Relaxed structures: TlHfSe2Cl

In TlHfSe2Cl, one Se atom in 16 (3-fold site) was replaced by P, As or Sb. All runs used one cell of 40 atoms, in which the atoms and the lattice relaxed.

TlHfSe2Cl (P21/m), relaxed in r2SCAN:
{"group": "P2_1/m", "cell": {"a": 8.765, "b": 3.836, "c": 8.983, "beta": 107.06}, "sites": [["Cl", "2e", 0.2164, 0.25, 0.5691], ["Hf", "2e", 0.3198, 0.25, 0.8507], ["Se", "2e", 0.1276, 0.75, 0.8875], ["Se", "2e", 0.4654, 0.25, 0.1638], ["Tl", "2e", 0.1873, 0.75, 0.2639]]}

TlHfSe2Cl (P21/m), relaxed in PBEsol:
{"group": "P2_1/m", "cell": {"a": 8.6, "b": 3.777, "c": 8.841, "beta": 106.35}, "sites": [["Cl", "2e", 0.2177, 0.25, 0.5674], ["Hf", "2e", 0.3212, 0.25, 0.8504], ["Se", "2e", 0.1245, 0.75, 0.8901], ["Se", "2e", 0.4607, 0.25, 0.1662], ["Tl", "2e", 0.1855, 0.75, 0.2623]]}

TlHfSe2Cl (P21/m), relaxed in r2SCAN+SOC:
{"group": "P2_1/m", "cell": {"a": 8.752, "b": 3.832, "c": 8.98, "beta": 107.14}, "sites": [["Cl", "2e", 0.2139, 0.25, 0.5695], ["Hf", "2e", 0.3198, 0.25, 0.8503], ["Se", "2e", 0.1273, 0.75, 0.8889], ["Se", "2e", 0.4656, 0.25, 0.1642], ["Tl", "2e", 0.1856, 0.75, 0.262]]}

P substituting for Se (3-fold site) in TlHfSe2Cl (P21/m), 1 in 16, relaxed in r2SCAN:
40
Lattice="6.241 0 8.494 -8.6483 7.7002 0.1378 -8.6483 -7.7002 0.1378" pbc="T T T"
Se -1.38 0.966 1.095
Se -10.029 -2.891 1.233
Se -10.008 0.963 1.162
Se -10.008 4.812 1.162
Hf -3.181 2.888 1.315
Hf -3.135 -0.982 1.38
Se -5.056 -2.899 1.451
Hf -11.783 -0.943 1.518
Se -5.062 0.93 1.464
Hf -11.778 2.888 1.493
Se -5.062 4.845 1.464
Se -13.704 0.974 1.589
Tl -7.634 -0.967 2.311
Tl -7.634 6.742 2.311
Tl -7.646 -4.813 2.438
Tl -7.633 2.888 2.382
Cl -2.98 -4.813 3.766
Cl -3.008 -1.026 3.793
Cl -3.107 2.888 3.785
Cl -11.656 -0.899 3.931
Cl 0.594 0.932 4.836
Cl -8.054 -2.857 4.974
Cl -8.002 0.959 4.97
Cl -8.002 4.816 4.97
Tl -3.362 0.95 6.337
Tl -3.362 4.825 6.337
Tl -3.581 -6.657 6.522
Tl -3.581 -2.968 6.522
Se 2.67 -0.974 7.182
Hf 0.724 -2.889 7.252
Se -5.978 -0.951 7.319
Hf 0.812 1.018 7.257
Se -5.995 2.888 7.302
P -6.041 -4.813 7.383
Hf -7.836 -2.943 7.394
Hf -7.924 0.964 7.389
Se -1.041 -4.813 7.571
Se -1.01 -0.961 7.554
Se -1.003 2.888 7.588
Se -9.658 -0.964 7.691

P substituting for Se (3-fold site) in TlHfSe2Cl (P21/m), 1 in 16, relaxed in PBEsol:
40
Lattice="6.1533 0 8.3718 -8.5013 7.5778 0.1171 -8.5013 -7.5778 0.1171" pbc="T T T"
Se -9.801 0.947 1.09
Se -1.317 0.954 1.054
Se -9.801 4.737 1.09
Se -9.819 -2.849 1.171
Hf -3.135 2.842 1.28
Se -5 -2.852 1.448
Hf -3.084 -0.961 1.353
Hf -11.58 2.842 1.447
Hf -11.585 -0.933 1.47
Se -5.009 0.915 1.459
Se -5.009 4.769 1.459
Se -13.501 0.957 1.565
Tl -7.512 -0.952 2.253
Tl -7.507 2.842 2.304
Tl -7.512 6.635 2.253
Tl -7.517 -4.736 2.369
Cl -2.886 -4.736 3.722
Cl -2.921 -1.013 3.748
Cl -3.033 2.842 3.732
Cl -11.422 -0.881 3.865
Cl 0.559 0.915 4.74
Cl -7.942 -2.809 4.857
Cl -7.887 0.945 4.853
Cl -7.887 4.738 4.853
Tl -3.284 0.937 6.244
Tl -3.284 4.746 6.244
Tl -3.49 -6.55 6.418
Tl -3.49 -2.922 6.418
Se 2.674 -0.96 7.044
Hf 0.732 -2.839 7.137
Hf 0.825 1.009 7.14
Se -5.845 2.842 7.145
P -5.876 -4.736 7.208
Se -5.828 -0.934 7.161
Hf -7.676 -2.904 7.257
Hf -7.77 0.944 7.254
Se -1.04 -4.736 7.485
Se -1.009 -0.937 7.46
Se -1.011 2.842 7.492
Se -9.511 -0.958 7.577

P substituting for Se (3-fold site) in TlHfSe2Cl (P21/m), 1 in 16, relaxed in HSE06:
40
Lattice="6.3701 0 8.7043 -8.6905 7.7198 0.0407 -8.6905 -7.7198 0.0407" pbc="T T T"
Se -10.09 0.968 1.072
Se -1.413 0.962 1.119
Se -10.09 4.822 1.072
Se -10.103 -2.892 1.159
Hf -3.21 2.895 1.327
Se -5.109 -2.903 1.373
Hf -3.182 -0.987 1.371
Hf -11.873 -0.942 1.412
Se -5.105 0.94 1.382
Se -13.8 0.973 1.414
Hf -11.872 2.895 1.38
Se -5.105 4.85 1.382
Tl -7.669 -0.959 2.169
Tl -7.669 6.749 2.169
Tl -7.671 -4.825 2.326
Tl -7.686 2.895 2.264
Cl -3.125 -4.825 3.74
Cl -3.149 -1.025 3.775
Cl -11.839 -0.905 3.816
Cl -3.221 2.895 3.778
Cl -7.841 -2.866 4.998
Cl 0.85 0.936 4.958
Cl -7.831 0.962 5.005
Cl -7.831 4.827 5.005
Tl -3.277 0.948 6.466
Tl -3.277 4.842 6.466
Tl -3.533 -6.661 6.692
Tl -3.533 -2.989 6.692
Hf -7.747 -2.944 7.414
Hf 0.853 -2.9 7.372
Se 2.806 -0.98 7.372
Se -5.884 -0.949 7.413
Hf -7.838 0.97 7.413
Hf 0.944 1.014 7.373
Se -5.908 2.895 7.388
P -5.938 -4.825 7.487
Se -0.885 -0.957 7.65
Se -0.923 -4.825 7.679
Se -9.575 -0.973 7.69
Se -0.87 2.895 7.682

As substituting for Se (3-fold site) in TlHfSe2Cl (P21/m), 1 in 16, relaxed in r2SCAN:
40
Lattice="6.2889 0 8.5257 -8.6665 7.7122 0.1029 -8.6665 -7.7122 0.1029" pbc="T T T"
Se -10.035 0.963 1.129
Se -1.385 0.963 1.111
Se -10.035 4.821 1.129
Se -10.051 -2.891 1.214
Hf -3.171 2.892 1.321
Se -5.065 -2.905 1.434
Hf -3.148 -0.982 1.364
Se -5.07 0.938 1.42
Se -5.07 4.847 1.42
Hf -11.814 -0.946 1.467
Se -13.732 0.977 1.537
Hf -11.804 2.892 1.453
Tl -7.648 -0.959 2.296
Tl -7.643 2.892 2.335
Tl -7.648 6.743 2.296
Tl -7.65 -4.82 2.417
Cl -3.005 -4.82 3.762
Cl -3.058 -1.02 3.78
Cl -3.168 2.892 3.782
Cl -11.725 -0.908 3.883
Cl 0.566 0.905 4.832
Cl -8.101 -2.833 4.935
Cl -7.967 0.973 4.949
Cl -7.967 4.811 4.949
Tl -3.326 0.956 6.346
Tl -3.326 4.828 6.346
Tl -3.502 -6.691 6.521
Tl -3.502 -2.95 6.521
Se 2.714 -0.981 7.191
As -5.957 -4.82 7.274
Hf 0.779 -2.904 7.266
Se -5.953 -0.947 7.294
Hf 0.827 0.976 7.251
Se -5.959 2.892 7.287
Hf -7.84 -2.904 7.354
Hf -7.887 0.976 7.369
Se -0.996 -4.82 7.582
Se -0.975 -0.982 7.561
Se -0.944 2.892 7.589
Se -9.641 -0.946 7.664

As substituting for Se (3-fold site) in TlHfSe2Cl (P21/m), 1 in 16, relaxed in PBEsol:
40
Lattice="6.1933 0 8.3891 -8.5288 7.5933 0.0969 -8.5288 -7.5933 0.0969" pbc="T T T"
Se -9.842 0.946 1.091
Se -1.331 0.954 1.084
Se -9.842 4.749 1.091
Se -9.86 -2.853 1.181
Hf -3.102 -0.963 1.349
Hf -3.137 2.847 1.297
Se -5.014 -2.86 1.433
Hf -11.631 -0.935 1.446
Se -5.025 0.92 1.42
Hf -11.618 2.847 1.435
Se -5.025 4.775 1.42
Se -13.542 0.962 1.529
Tl -7.527 -0.95 2.236
Tl -7.527 6.645 2.236
Tl -7.52 2.847 2.271
Tl -7.529 -4.746 2.35
Cl -2.942 -4.746 3.733
Cl -2.994 -1.008 3.749
Cl -3.115 2.847 3.738
Cl -11.523 -0.891 3.846
Cl 0.528 0.89 4.725
Cl -8.001 -2.789 4.822
Cl -7.845 0.957 4.833
Cl -7.845 4.738 4.833
Tl -3.275 0.944 6.263
Tl -3.275 4.751 6.263
Tl -3.423 -6.592 6.432
Tl -3.423 -2.9 6.432
As -5.818 -4.746 7.107
Hf 0.78 -2.855 7.14
Se 2.707 -0.962 7.051
Se -5.822 -0.936 7.148
Hf 0.824 0.971 7.125
Se -5.829 2.847 7.144
Hf -7.704 -2.87 7.222
Hf -7.749 0.956 7.237
Se -0.985 -0.962 7.447
Se -1.006 -4.746 7.474
Se -9.514 -0.936 7.544
Se -0.966 2.847 7.482

As substituting for Se (3-fold site) in TlHfSe2Cl (P21/m), 1 in 16, relaxed in HSE06:
40
Lattice="6.4216 0 8.7266 -8.7279 7.7351 0.0158 -8.7279 -7.7351 0.0158" pbc="T T T"
Se -10.153 0.969 1.069
Se -10.153 4.833 1.069
Se -10.149 -2.886 1.174
Se -1.421 0.952 1.158
Se -5.115 0.96 1.328
Se -5.115 4.841 1.328
Se -5.135 -2.909 1.357
Hf -3.211 -0.988 1.367
Hf -11.939 -0.945 1.383
Se -13.863 0.975 1.372
Hf -11.933 2.901 1.363
Hf -3.189 2.901 1.365
Tl -7.686 -0.944 2.16
Tl -7.704 2.901 2.203
Tl -7.686 6.745 2.16
Tl -7.677 -4.834 2.291
Cl -3.178 -4.834 3.747
Cl -3.238 -1.015 3.771
Cl -11.966 -0.919 3.787
Cl -3.289 2.901 3.797
Cl -7.866 -2.843 4.947
Cl 0.862 0.909 4.931
Cl -7.798 0.978 4.983
Cl -7.798 4.823 4.983
Tl -3.284 0.955 6.497
Tl -3.284 4.846 6.497
Tl -3.477 -6.699 6.714
Tl -3.477 -2.97 6.714
Hf 0.944 0.965 7.346
As -5.888 -4.834 7.415
Hf -7.784 -2.899 7.362
Hf 0.901 -2.916 7.376
Se 2.841 -0.988 7.382
Se -5.887 -0.946 7.398
Hf -7.827 0.982 7.392
Se -5.9 2.901 7.386
Se -9.591 -0.952 7.646
Se -0.863 -0.982 7.63
Se -0.821 2.901 7.647
Se -0.885 -4.834 7.666

Sb substituting for Se (3-fold site) in TlHfSe2Cl (P21/m), 1 in 16, relaxed in r2SCAN:
40
Lattice="6.2821 0 8.4715 -8.7031 7.741 0.1381 -8.7031 -7.741 0.1381" pbc="T T T"
Se -10.069 0.961 1.147
Se -1.384 0.966 1.089
Se -10.069 4.845 1.147
Se -10.087 -2.901 1.227
Hf -3.149 -0.984 1.348
Hf -3.154 2.903 1.319
Se -5.064 0.949 1.417
Se -5.064 4.857 1.417
Se -5.052 -2.922 1.485
Hf -11.852 -0.952 1.486
Hf -11.827 2.903 1.505
Se -13.755 0.987 1.623
Tl -7.682 -0.954 2.391
Tl -7.665 2.903 2.35
Tl -7.682 6.759 2.391
Tl -7.693 -4.838 2.53
Cl -2.915 -4.838 3.77
Cl -3.042 -1.002 3.764
Cl -3.147 2.903 3.765
Cl -11.745 -0.934 3.902
Cl 0.282 0.841 4.819
Cl -8.421 -2.776 4.957
Cl -8.128 1.004 4.996
Cl -8.128 4.802 4.996
Tl -3.351 0.973 6.336
Tl -3.351 4.833 6.336
Tl -3.401 -6.779 6.475
Tl -3.401 -2.898 6.475
Sb -5.914 -4.838 6.984
Se 2.663 -1.002 7.122
Hf 0.732 0.893 7.222
Hf 0.757 -2.938 7.274
Se -6.04 -0.933 7.26
Se -6.023 2.903 7.282
Hf -7.971 -2.829 7.36
Hf -7.946 1.002 7.412
Se -1.033 -4.838 7.635
Se -1.032 -1.027 7.606
Se -0.94 2.903 7.591
Se -9.735 -0.908 7.745

Sb substituting for Se (3-fold site) in TlHfSe2Cl (P21/m), 1 in 16, relaxed in PBEsol:
40
Lattice="6.3335 0 8.443 -8.6495 7.5535 0.0451 -8.6495 -7.5535 0.0451" pbc="T T T"
Se -10.009 0.929 1.036
Se -10.009 4.736 1.036
Se -10.026 -2.84 1.106
Se -1.377 0.951 1.061
Hf -3.168 -0.95 1.317
Hf -3.18 2.833 1.309
Se -5.073 -2.848 1.418
Hf -11.817 -0.938 1.362
Se -5.101 0.93 1.374
Hf -11.784 2.833 1.376
Se -5.101 4.735 1.374
Se -13.723 0.96 1.463
Tl -7.662 -0.941 2.23
Tl -7.649 2.833 2.214
Tl -7.662 6.606 2.23
Tl -7.674 -4.721 2.327
Cl -2.966 -4.721 3.722
Cl -3.095 -0.961 3.718
Cl -3.203 2.833 3.733
Cl -11.744 -0.927 3.763
Cl 0.456 0.853 4.747
Cl -8.194 -2.741 4.792
Cl -7.877 0.963 4.822
Cl -7.877 4.702 4.822
Tl -3.249 0.947 6.29
Tl -3.249 4.718 6.29
Tl -3.236 -6.64 6.387
Tl -3.236 -2.802 6.387
Sb -5.703 -4.721 6.853
Se -5.861 -0.955 7.108
Se 2.788 -0.934 7.063
Hf 0.834 0.918 7.149
Se -5.833 2.833 7.127
Hf -7.815 -2.806 7.194
Hf 0.885 -2.849 7.182
Hf -7.764 0.96 7.227
Se -0.918 -4.721 7.516
Se -0.933 -0.985 7.492
Se -9.583 -0.904 7.537
Se -0.919 2.833 7.511

Sb substituting for Se (3-fold site) in TlHfSe2Cl (P21/m), 1 in 16, relaxed in r2SCAN+SOC:
40
Lattice="6.2739 0 8.4565 -8.71 7.7217 0.1515 -8.71 -7.7217 0.1515" pbc="T T T"
Se -1.379 0.96 1.076
Se -10.089 -2.89 1.227
Se -10.079 0.96 1.154
Se -10.079 4.831 1.154
Hf -3.15 2.896 1.337
Hf -3.154 -0.98 1.355
Se -5.063 0.954 1.429
Se -5.063 4.837 1.429
Se -5.057 -2.911 1.495
Hf -11.864 -0.95 1.507
Hf -11.845 2.896 1.525
Se -13.767 0.981 1.646
Tl -7.685 2.896 2.34
Tl -7.7 -0.948 2.382
Tl -7.7 6.74 2.382
Tl -7.709 -4.826 2.502
Cl -2.912 -4.826 3.769
Cl -3.023 -0.992 3.763
Cl -3.098 2.896 3.771
Cl -11.733 -0.938 3.914
Cl 0.284 0.852 4.818
Cl -8.426 -2.782 4.97
Cl -8.173 0.998 5.009
Cl -8.173 4.793 5.009
Tl -3.363 0.968 6.364
Tl -3.363 4.823 6.364
Tl -3.425 -6.765 6.483
Tl -3.425 -2.887 6.483
Sb -5.917 -4.826 6.994
Se 2.647 -0.997 7.112
Hf 0.719 0.897 7.215
Hf 0.74 -2.928 7.265
Se -6.063 -0.933 7.264
Se -6.049 2.896 7.284
Hf -7.991 -2.828 7.366
Hf -7.97 0.998 7.416
Se -1.051 -4.826 7.641
Se -1.048 -1.015 7.613
Se -0.968 2.896 7.598
Se -9.758 -0.916 7.765

Sb substituting for Se (3-fold site) in TlHfSe2Cl (P21/m), 1 in 16, relaxed in HSE06:
40
Lattice="6.4547 0 8.7398 -8.7467 7.7681 -0.0025 -8.7467 -7.7681 -0.0025" pbc="T T T"
Se -10.166 0.964 1.013
Se -10.166 4.863 1.013
Se -10.172 -2.902 1.13
Se -1.425 0.959 1.132
Hf -11.96 -0.952 1.333
Hf -3.213 -0.99 1.335
Se -5.113 0.963 1.301
Hf -11.931 2.913 1.338
Hf -3.184 2.913 1.348
Se -5.113 4.863 1.301
Se -5.118 -2.931 1.377
Se -13.864 0.989 1.375
Tl -7.72 -0.942 2.219
Tl -7.713 2.913 2.164
Tl -7.72 6.768 2.219
Tl -7.708 -4.855 2.311
Cl -3.086 -4.855 3.734
Cl -3.217 -1.007 3.74
Cl -11.964 -0.935 3.738
Cl -3.315 2.913 3.771
Cl -8.137 -2.782 4.941
Cl 0.61 0.84 4.943
Cl -7.863 1.008 5.003
Cl -7.863 4.818 5.003
Tl -3.232 0.973 6.482
Tl -3.232 4.854 6.482
Tl -3.299 -6.8 6.687
Tl -3.299 -2.91 6.687
Sb -5.774 -4.855 7.141
Hf -7.837 -2.825 7.35
Hf 0.942 -2.949 7.415
Se 2.851 -1.007 7.357
Se -5.896 -0.935 7.355
Hf 0.91 0.883 7.352
Hf -7.805 1.007 7.412
Se -5.881 2.913 7.367
Se -0.86 -4.855 7.732
Se -0.865 -1.036 7.703
Se -9.612 -0.906 7.7
Se -0.759 2.913 7.688
